Relaxed structures: La2LuScO6

Films of La2LuScO6 with (11-20) faces were cut to different thicknesses. Each has the bulk's composition, and bare surfaces. The in-plane lattice was held at the bulk's, and all atoms relaxed.

La2LuScO6 (P-6m2), relaxed in HSE06:
{"group": "P-6m2", "cell": {"a": 3.781, "c": 12.58}, "sites": [["La", "2g", 0, 0, 0.2574], ["Lu", "1c", "1/3", "2/3", 0], ["O", "1a", 0, 0, 0], ["O", "1b", 0, 0, 0.5], ["O", "2h", "1/3", "2/3", 0.1726], ["O", "2i", "2/3", "1/3", 0.34], ["Sc", "1f", "2/3", "1/3", 0.5]]}

The (11-20) surface of La2LuScO6 (P-6m2), 3.8 Å film, relaxed in HSE06:
20
Lattice="12.5804 0 0 0 6.5511 0 0 0 14.8817" pbc="T T F"
O 4.284 5.24 6.324
O 8.296 5.24 6.324
O 2.174 1.307 6.379
O 10.406 1.307 6.379
Lu 0 1.418 6.483
Sc 6.29 5.103 6.588
O 0 3.435 6.791
O 6.29 3.173 6.881
La 3.245 3.266 6.976
La 9.336 3.266 6.976
La 3.245 6.542 7.905
La 9.336 6.542 7.905
O 6.29 6.448 8
O 0 0.16 8.091
Sc 6.29 1.828 8.293
Lu 0 4.693 8.399
O 2.174 4.583 8.502
O 10.406 4.583 8.502
O 4.284 1.964 8.557
O 8.296 1.964 8.557

The (11-20) surface of La2LuScO6 (P-6m2), 3.8 Å film, relaxed in PBEsol:
20
Lattice="12.4578 0 0 0 6.5186 0 0 0 14.8817" pbc="T T F"
O 4.228 5.251 6.346
O 8.229 5.251 6.346
O 2.155 1.266 6.393
O 10.303 1.266 6.393
Lu 0 1.383 6.502
Sc 6.229 5.106 6.604
O 6.229 3.163 6.838
O 0 3.405 6.762
La 3.207 3.251 6.923
La 9.251 3.251 6.923
O 6.229 6.423 8.044
La 3.207 6.51 7.959
La 9.251 6.51 7.959
O 0 0.146 8.12
Sc 6.229 1.847 8.278
Lu 0 4.642 8.38
O 4.228 1.991 8.535
O 8.229 1.991 8.535
O 2.155 4.526 8.488
O 10.303 4.526 8.488

The (11-20) surface of La2LuScO6 (P-6m2), 3.8 Å film, relaxed in r2SCAN:
20
Lattice="12.5756 0 0 0 6.5577 0 0 0 14.8817" pbc="T T F"
O 2.162 1.272 6.395
O 10.413 1.272 6.395
O 4.278 5.284 6.352
O 8.298 5.284 6.352
Lu 0 1.391 6.506
Sc 6.288 5.137 6.61
O 6.288 3.184 6.83
O 0 3.421 6.758
La 3.232 3.272 6.914
La 9.344 3.272 6.914
La 3.232 6.551 7.968
La 9.344 6.551 7.968
O 0 0.142 8.124
O 6.288 6.463 8.052
Sc 6.288 1.858 8.272
Lu 0 4.669 8.376
O 4.278 2.005 8.53
O 8.298 2.005 8.53
O 2.162 4.551 8.487
O 10.413 4.551 8.487

The (11-20) surface of La2LuScO6 (P-6m2), 3.8 Å film, relaxed in r2SCAN+D3(BJ)-ATM:
20
Lattice="12.5497 0 0 0 6.547 0 0 0 14.8817" pbc="T T F"
O 2.16 1.263 6.396
O 10.39 1.263 6.396
O 4.267 5.283 6.354
O 8.282 5.283 6.354
Lu 0 1.383 6.508
Sc 6.275 5.133 6.612
O 0 3.415 6.75
O 6.275 3.178 6.821
La 3.226 3.267 6.903
La 9.324 3.267 6.903
La 3.226 6.54 7.979
La 9.324 6.54 7.979
O 0 0.142 8.132
O 6.275 6.452 8.061
Sc 6.275 1.86 8.27
Lu 0 4.657 8.374
O 4.267 2.01 8.528
O 8.282 2.01 8.528
O 2.16 4.536 8.486
O 10.39 4.536 8.486

The (11-20) surface of La2LuScO6 (P-6m2), 5.6 Å film, relaxed in HSE06:
30
Lattice="12.5804 0 0 0 6.5511 0 0 0 16.7635" pbc="T T F"
O 2.141 1.239 6.5
O 10.439 1.239 6.5
O 4.317 5.326 6.485
O 8.263 5.326 6.485
Lu 0 1.332 6.583
La 3.247 3.26 6.571
La 9.334 3.26 6.571
O 0 3.368 6.639
Sc 6.29 5.188 6.737
O 6.29 3.226 6.777
O 0 0.16 8.382
Sc 6.29 2.08 8.382
O 4.197 2.177 8.382
O 8.384 2.177 8.382
O 2.238 4.33 8.382
O 10.343 4.33 8.382
Lu 0 4.493 8.382
O 6.29 6.443 8.382
La 3.215 6.549 8.382
La 9.366 6.549 8.382
O 6.29 3.226 9.986
Sc 6.29 5.188 10.027
O 0 3.368 10.124
Lu 0 1.332 10.18
La 3.247 3.26 10.192
La 9.334 3.26 10.192
O 2.141 1.239 10.263
O 10.439 1.239 10.263
O 4.317 5.326 10.279
O 8.263 5.326 10.279

The (11-20) surface of La2LuScO6 (P-6m2), 5.6 Å film, relaxed in PBEsol:
30
Lattice="12.4578 0 0 0 6.5186 0 0 0 16.7635" pbc="T T F"
O 2.129 1.223 6.501
O 10.329 1.223 6.501
O 4.255 5.306 6.49
O 8.203 5.306 6.49
Lu 0 1.317 6.596
La 3.207 3.246 6.571
La 9.251 3.246 6.571
O 0 3.344 6.654
Sc 6.229 5.17 6.741
O 6.229 3.213 6.779
O 0 0.162 8.382
Sc 6.229 2.072 8.382
O 4.145 2.171 8.382
O 8.313 2.171 8.382
O 2.213 4.31 8.382
O 10.245 4.31 8.382
Lu 0 4.471 8.382
O 6.229 6.411 8.382
La 3.182 6.516 8.382
La 9.276 6.516 8.382
O 6.229 3.213 9.984
Sc 6.229 5.17 10.023
O 0 3.344 10.11
Lu 0 1.317 10.167
La 3.207 3.246 10.192
La 9.251 3.246 10.192
O 2.129 1.223 10.262
O 10.329 1.223 10.262
O 4.255 5.306 10.274
O 8.203 5.306 10.274

The (11-20) surface of La2LuScO6 (P-6m2), 5.6 Å film, relaxed in r2SCAN:
30
Lattice="12.5756 0 0 0 6.5577 0 0 0 16.7635" pbc="T T F"
O 2.135 1.233 6.489
O 10.441 1.233 6.489
O 4.307 5.336 6.478
O 8.268 5.336 6.478
Lu 0 1.328 6.591
La 3.235 3.265 6.557
La 9.341 3.265 6.557
O 0 3.362 6.65
Sc 6.288 5.199 6.732
O 6.288 3.233 6.774
O 0 0.161 8.382
Sc 6.288 2.085 8.382
O 4.19 2.184 8.382
O 8.385 2.184 8.382
O 2.225 4.336 8.382
O 10.351 4.336 8.382
Lu 0 4.498 8.382
O 6.288 6.449 8.382
La 3.21 6.556 8.382
La 9.366 6.556 8.382
O 6.288 3.233 9.989
Sc 6.288 5.199 10.032
O 0 3.362 10.114
Lu 0 1.328 10.173
La 3.235 3.265 10.206
La 9.341 3.265 10.206
O 2.135 1.233 10.274
O 10.441 1.233 10.274
O 4.307 5.336 10.285
O 8.268 5.336 10.285

The (11-20) surface of La2LuScO6 (P-6m2), 5.6 Å film, relaxed in r2SCAN+D3(BJ)-ATM:
30
Lattice="12.5497 0 0 0 6.547 0 0 0 16.7635" pbc="T T F"
O 2.133 1.227 6.487
O 10.417 1.227 6.487
O 4.297 5.331 6.476
O 8.253 5.331 6.476
Lu 0 1.323 6.59
La 3.229 3.26 6.556
La 9.321 3.26 6.556
O 0 3.357 6.648
Sc 6.275 5.193 6.731
O 6.275 3.228 6.772
O 0 0.161 8.382
Sc 6.275 2.081 8.382
O 4.181 2.181 8.382
O 8.369 2.181 8.382
O 2.221 4.328 8.382
O 10.329 4.328 8.382
Lu 0 4.49 8.382
O 6.275 6.44 8.382
La 3.203 6.545 8.382
La 9.347 6.545 8.382
O 6.275 3.228 9.991
Sc 6.275 5.193 10.032
O 0 3.357 10.115
Lu 0 1.323 10.174
La 3.229 3.26 10.208
La 9.321 3.26 10.208
O 2.133 1.227 10.276
O 10.417 1.227 10.276
O 4.297 5.331 10.287
O 8.253 5.331 10.287

The (11-20) surface of La2LuScO6 (P-6m2), 7.5 Å film, relaxed in HSE06:
40
Lattice="12.5804 0 0 0 6.5511 0 0 0 18.6452" pbc="T T F"
O 2.14 1.234 6.446
O 10.44 1.234 6.446
O 4.337 5.356 6.445
O 8.243 5.356 6.445
Lu 0 1.309 6.557
O 0 3.328 6.671
La 3.281 3.257 6.65
La 9.299 3.257 6.65
Sc 6.29 5.226 6.789
O 6.29 3.278 6.881
La 3.197 6.544 8.193
La 9.384 6.544 8.193
O 0 0.117 8.356
O 4.221 2.142 8.406
Sc 6.29 2.101 8.446
O 8.36 2.142 8.406
O 2.206 4.348 8.351
O 10.374 4.348 8.351
Lu 0 4.464 8.387
O 6.29 6.474 8.434
O 6.29 3.198 10.211
O 4.221 5.418 10.24
Sc 6.29 5.377 10.199
O 8.36 5.418 10.24
O 2.206 1.073 10.295
O 10.374 1.073 10.295
Lu 0 1.189 10.258
O 0 3.392 10.29
La 3.197 3.269 10.452
La 9.384 3.269 10.452
O 6.29 0.003 11.764
Sc 6.29 1.951 11.857
O 0 0.052 11.974
La 3.281 6.533 11.995
La 9.299 6.533 11.995
Lu 0 4.584 12.088
O 4.337 2.08 12.2
O 8.243 2.08 12.2
O 2.14 4.51 12.199
O 10.44 4.51 12.199

The (11-20) surface of La2LuScO6 (P-6m2), 7.5 Å film, relaxed in PBEsol:
40
Lattice="12.4578 0 0 0 6.5186 0 0 0 18.6452" pbc="T T F"
O 2.127 1.22 6.449
O 10.331 1.22 6.449
O 4.277 5.331 6.451
O 8.181 5.331 6.451
Lu 0 1.294 6.58
La 3.241 3.242 6.647
La 9.216 3.242 6.647
O 0 3.305 6.698
Sc 6.229 5.205 6.797
O 6.229 3.26 6.882
La 3.164 6.512 8.212
La 9.294 6.512 8.212
O 0 0.115 8.363
O 4.167 2.141 8.412
O 8.291 2.141 8.412
O 2.187 4.325 8.362
O 10.271 4.325 8.362
Lu 0 4.444 8.402
O 6.229 6.446 8.438
Sc 6.229 2.091 8.451
Lu 0 1.185 10.243
O 6.229 3.187 10.207
O 4.167 5.4 10.233
Sc 6.229 5.35 10.194
O 8.291 5.4 10.233
O 2.187 1.066 10.284
O 10.271 1.066 10.284
O 0 3.374 10.282
La 3.164 3.253 10.434
La 9.294 3.253 10.434
O 6.229 0 11.763
Sc 6.229 1.946 11.848
O 0 0.046 11.947
La 3.241 6.502 11.999
La 9.216 6.502 11.999
Lu 0 4.554 12.065
O 4.277 2.072 12.194
O 8.181 2.072 12.194
O 2.127 4.48 12.196
O 10.331 4.48 12.196

The (11-20) surface of La2LuScO6 (P-6m2), 7.5 Å film, relaxed in r2SCAN:
40
Lattice="12.5756 0 0 0 6.5577 0 0 0 18.6452" pbc="T T F"
O 2.132 1.228 6.433
O 10.443 1.228 6.433
O 4.329 5.364 6.436
O 8.247 5.364 6.436
Lu 0 1.304 6.571
La 3.267 3.262 6.628
La 9.309 3.262 6.628
O 0 3.321 6.688
Sc 6.288 5.236 6.784
O 6.288 3.282 6.871
La 3.193 6.552 8.201
La 9.383 6.552 8.201
O 0 0.114 8.362
Sc 6.288 2.106 8.443
O 4.214 2.152 8.401
O 8.362 2.152 8.401
O 2.197 4.352 8.352
O 10.378 4.352 8.352
Lu 0 4.469 8.394
O 6.288 6.483 8.435
O 6.288 3.204 10.21
O 4.214 5.431 10.245
Sc 6.288 5.384 10.202
O 8.362 5.431 10.245
O 2.197 1.073 10.293
O 10.378 1.073 10.293
Lu 0 1.19 10.251
O 0 3.393 10.284
La 3.193 3.273 10.444
La 9.383 3.273 10.444
O 6.288 0.004 11.774
Sc 6.288 1.957 11.861
O 0 0.042 11.957
La 3.267 6.541 12.018
La 9.309 6.541 12.018
Lu 0 4.583 12.074
O 4.329 2.085 12.21
O 8.247 2.085 12.21
O 2.132 4.506 12.213
O 10.443 4.506 12.213

The (11-20) surface of La2LuScO6 (P-6m2), 7.5 Å film, relaxed in r2SCAN+D3(BJ)-ATM:
40
Lattice="12.5497 0 0 0 6.547 0 0 0 18.6452" pbc="T T F"
O 2.13 1.223 6.432
O 10.42 1.223 6.432
O 4.319 5.358 6.435
O 8.231 5.358 6.435
Lu 0 1.3 6.572
La 3.262 3.256 6.627
La 9.288 3.256 6.627
O 0 3.318 6.686
Sc 6.275 5.229 6.786
O 6.275 3.275 6.87
La 3.185 6.541 8.204
La 9.365 6.541 8.204
O 0 0.114 8.362
O 4.204 2.15 8.403
Sc 6.275 2.101 8.444
O 8.345 2.15 8.403
O 2.194 4.343 8.353
O 10.356 4.343 8.353
Lu 0 4.461 8.394
O 6.275 6.474 8.437
O 6.275 3.201 10.209
O 4.204 5.423 10.242
Sc 6.275 5.375 10.202
O 8.345 5.423 10.242
O 2.194 1.069 10.292
O 10.356 1.069 10.292
Lu 0 1.188 10.251
O 0 3.387 10.283
La 3.185 3.268 10.441
La 9.365 3.268 10.441
O 6.275 0.002 11.775
Sc 6.275 1.956 11.859
O 0 0.044 11.959
La 3.262 6.53 12.019
La 9.288 6.53 12.019
Lu 0 4.574 12.073
O 4.319 2.085 12.21
O 8.231 2.085 12.21
O 2.13 4.497 12.213
O 10.42 4.497 12.213
